Magnetic moments of Na4NiTeO6 (P-1)

The starting structure is Crystallography Open Database 7042558.

VASP relaxed the atoms and the lattice in PBE+U, with PBE PAW potentials (O, Na_pv, Ni_pv, Te), a 520 eV cutoff, Gaussian smearing of 0.05 eV, U = 6.2 eV on Ni d and 4×4×3 k-points along the computed cell's own vectors. r2SCAN was run once at that geometry, with no U, from the same starting spins. The spins are collinear and spin–orbit coupling is left out, so no moment has an orbital part. An atom's moment is the part within a sphere round it, so the atoms' moments needn't add up to the cell's. In a test, such moments on V to Ni lay typically 0.2 to 0.4 μB from measured ordered moments. In a test, a search of spin orders like the one below ended with antiparallel spins for three in four known antiferromagnets, and with parallel ones for seven in eight ferromagnets.

Computing times, on virtual CPUs of a shared Intel Xeon server
Method | k-points | Work | Runs | Total CPU time
PBE+U (VASP) | 4×4×3 | 1 cell of 24 atoms, relaxed | 3 | 1.7 h
r2SCAN (VASP) | 4×4×3 | 1 cell of 24 atoms, fixed geometry | 1 | 92 min
A total includes any relaxation, mostly from another method's geometry, and further runs for band edges, spin states, other properties or references, whose cells and meshes can differ.

The PBE+U formation energy is against the pure elements, each relaxed by the same method but with no U on Ni. It includes the fitted corrections of Wang et al. (2021) that the Materials Project uses: −0.687 eV for each O and −2.541 eV for each Ni. In a test on known compounds, such values lay typically 0.05 eV per atom from measured enthalpies, and over 0.18 in one case of ten. It doesn't show whether the crystal is stable against other compounds.

The crystal is triclinic (P-1). Its 24-atom cell in POSCAR format:
Na4NiTeO6
1.0
5.4735 -0.0044 -0.0024
0.9488 5.6587 -0.0032
0.0539 2.8526 9.2531
O Na Ni Te
12 8 2 2
Direct
0.9128 0.1995 0.1986
0.0872 0.8005 0.8014
0.3474 0.2098 0.3434
0.6526 0.7902 0.6566
0.5832 0.7868 0.2667
0.4168 0.2132 0.7333
0.3733 0.1952 0.0555
0.6267 0.8048 0.9445
0.1251 0.802 0.1207
0.8749 0.1979 0.8793
0.1464 0.7736 0.4189
0.8536 0.2264 0.5811
0 0.5 0
0.5048 0.4931 0.1579
0.4952 0.5069 0.8421
0.9835 0.4947 0.3291
0.0165 0.5053 0.6709
0.5 0.5 0.5
0.2514 0.004 0.5802
0.7486 0.996 0.4198
0.2503 0.0025 0.9176
0.7497 0.9975 0.0824
0.2483 0.993 0.2431
0.7517 0.007 0.7569

Spin moments in μB, in the same order of atoms:
PBE+U: 0.03 0.03 0.00 0.00 0.03 0.03 0.06 0.06 0.06 0.06 0.00 0.00 0.00 0.00 0.00 0.00 0.00 0.00 0.00 0.00 1.78 1.78 0.00 0.00
r2SCAN: 0.05 0.05 0.00 0.00 0.05 0.05 0.10 0.10 0.10 0.10 0.00 0.00 0.00 0.00 0.00 0.00 0.00 0.00 0.00 0.00 1.66 1.66 −0.01 −0.01

Net spin moment of the 24-atom cell: PBE+U gives 4.00 μB, r2SCAN gives 4.00 μB
Formation energy: PBE+U gives −1.808 eV/atom
Volume: PBE+U gives 11.95 Å³ per atom

In PBE+U the state given has parallel spins, and a gap at the computed k-points. Its spins started with sizes of 3 μB on Ni. The crystal was first relaxed from a start with parallel spins, and one other pattern of signs was then tried at that geometry. The first state is the one given. The other had antiparallel spins that cancel, and lay 2 meV per atom of Ni above it. So small a difference leaves the true order open. The relaxation kept the symmetry of the atoms and their starting spins. Any distortions of under 0.02 Å were then averaged out.